Relaxed structures: Fe2Co2Ni5

In Fe2Co2Ni5, every Fe atom was replaced by Mn or Ru. Each began in the structure of Fe2Co2Ni5, and the atoms and the lattice relaxed within its symmetry.

Ru2Co2Ni5 (C2/m), held on the lattice of Fe2Co2Ni5, spin-polarized, relaxed in PBEsol (VASP):
{"group": "C2/m", "cell": {"a": 10.52, "b": 3.436, "c": 5.542, "beta": 108.31}, "sites": [["Co", "4i", 0.11, 0, 0.6695], ["Ni", "2a", 0, 0, 0], ["Ni", "4i", 0.1698, 0.5, 0.0003], ["Ni", "4i", 0.2237, 0, 0.3357], ["Ru", "4i", 0.0559, 0.5, 0.3345]]}
